Ni3In2 (R-3m)

This crystal was derived from Fe3In2 (R-3m; itself made from Fe3Sn2 by substitution) by replacing Fe by Ni.

Method
VASP relaxed the cell in PBE, with PBE PAW potentials (Ni, In_d), a 500 eV cutoff, Gaussian smearing of 0.1 eV. A copy was also relaxed with the machine-learned potential PET-OMat-S.

Computing times, on virtual CPUs of a shared server
Method | k-points | One run
PBE (VASP) | 7×7×7 | 3.3 min on 2 CPUs
SCAN (VASP) | 7×7×7 | 4.8 min on 16 CPUs
PET-OMat-S | n/a | under 1 s on 1 CPU
One run is the wall time to compute the 10-atom cell from scratch, at fixed geometry with those k-points, plus any analysis of its bands, orbitals and charges, which differs between methods.

The density of states is a broadened average over interpolated bands, and can be 20% or more from the value at the Fermi level itself. The properties listed below are for a state with no moment on Ni.

Structure
The crystal is trigonal (R-3m). Its primitive cell in POSCAR format:
Ni3In2
1.0
2.6453 4.5818 0
-2.6453 4.5818 0
0 -3.0545 6.4559
Ni In
6 4
Direct
0.6093 0.1194 0.3381
0.6093 0.6093 0.3381
0.1194 0.6093 0.3381
0.8806 0.3907 0.6619
0.3907 0.8806 0.6619
0.3907 0.3907 0.6619
0.1049 0.1049 0.3147
0.8951 0.8951 0.6853
0.3322 0.3322 0.9966
0.6678 0.6678 0.0034

Properties
Property | PBE | PET-OMat-S
Formation energy (eV/atom) | −0.144 | −0.134
Volume per atom (Å³) | 15.65 | 15.49
Bulk modulus (GPa) | n/a | 108
Density of states at E_F (states/eV per atom) | 0.51 | n/a

It has no band gap in PBE, and the states at the Fermi level are mainly Ni d.

Stability
At 0 K, PET-OMat-S finds no imaginary vibration in a supercell of 80 atoms.